Relaxed structures: Al

In pure Al, a fraction x of the Al atoms was replaced by In. Every composition used one cell of 4 atoms, and the atoms and the lattice relaxed.

AlIn (P4/mmm), relaxed in PBE (VASP):
{"group": "P4/mmm", "cell": {"a": 3.076, "c": 4.689}, "sites": [["Al", "1d", 0.5, 0.5, 0.5], ["In", "1a", 0, 0, 0]]}

AlIn3 (Pm-3m), unstable to distortion according to a learned potential, relaxed in PBE (VASP):
{"group": "Pm-3m", "cell": {"a": 4.646}, "sites": [["Al", "1b", 0.5, 0.5, 0.5], ["In", "3d", 0, 0, 0.5]]}
